Relaxed structures: BN

Sheets with different numbers of (0001) layers were taken from layered BN, stacked as in the bulk. Each sheet stands free in vacuum, and its atoms and in-plane lattice relaxed.

A sheet of BN (P-6m2), 1 layer, relaxed in optB86b-vdW (VASP):
2
Lattice="2.5109 0 0 -1.2554 2.1745 0 0 0 13" pbc="T T F"
B 0 0 6.5
N 0 1.45 6.5

A sheet of BN (P-6m2), 2 layers, relaxed in optB86b-vdW (VASP):
4
Lattice="2.5116 0 0 -1.2558 2.1751 0 0 0 16.314" pbc="T T F"
B 0 0 6.524
N 0 1.45 6.523
N 1.256 0.725 9.791
B 0 1.45 9.79

A sheet of BN (P-6m2), 3 layers, relaxed in optB86b-vdW (VASP):
6
Lattice="2.5119 0 0 -1.2559 2.1753 0 0 0 19.628" pbc="T T F"
B 0 0 6.554
N 0 1.45 6.554
N 1.256 0.725 9.814
B 0 1.45 9.814
B 0 0 13.074
N 0 1.45 13.074
